Crystal record: Sc3RuIr2In3 (P-62m)

This crystal was derived from Sc3RuCo2Ga3 (P-62m) by replacing Co by Ir, then replacing Ga by In.

VASP relaxed the cell in r2SCAN, with PBE PAW potentials (Sc_sv, Ru_pv, In_d, Ir), a 450 eV cutoff, Gaussian smearing of 0.1 eV. A copy was also relaxed with PBEsol (GPAW) and the machine-learned potential PET-OMAD-S.

Computing times, on virtual CPUs of a shared Intel Xeon server
Method | k-points | One run
r2SCAN (VASP) | 5×5×10 | not given
r2SCAN (GPAW) | 5×5×10 | 5.3 min on 8 CPUs
PBEsol (GPAW) | 5×5×10 | 3 min on 4 CPUs
MS-PBEl (VASP) | 5×5×10 | not given
LAK (VASP) | 5×5×10 | not given
PET-OMAD-S | n/a | under 1 s on 1 CPU
One run is the wall time to compute the 9-atom cell from scratch, at fixed geometry with those k-points, plus any analysis of its bands, orbitals and charges, which differs between methods.

The density of states is a broadened average over interpolated bands, and can be 20% or more from the value at the Fermi level itself.

The crystal is hexagonal (P-62m). Its primitive cell in extended XYZ format, in Å:
9
Lattice="7.6865 0 0 -3.8433 6.6567 0 0 0 3.283" pbc="T T T"
Sc -2.343 4.058 0
Sc 4.686 0 0
Sc 1.5 2.598 0
Ir 3.843 2.219 1.642
Ir 0 4.438 1.642
In -1.071 1.854 1.642
In 2.141 0 1.642
In 2.773 4.802 1.642
Ru 0 0 0

Property | r2SCAN | PBEsol | PET-OMAD-S
Formation energy (eV/atom) | −0.662 | −0.576 | −0.581
Volume per atom (Å³) | 18.66 | 18.08 | 18.08
Bulk modulus (GPa) | n/a | n/a | 130
Density of states at E_F (states/eV per atom) | 0.79 | 0.82 | n/a

It has no band gap in r2SCAN. With 6×6×13 k-points in place of 5×5×10, r2SCAN gives a density of states at E_F of 0.88 states/eV per atom.

At 0 K, PET-OMAD-S finds no imaginary vibration in a supercell of 36 atoms.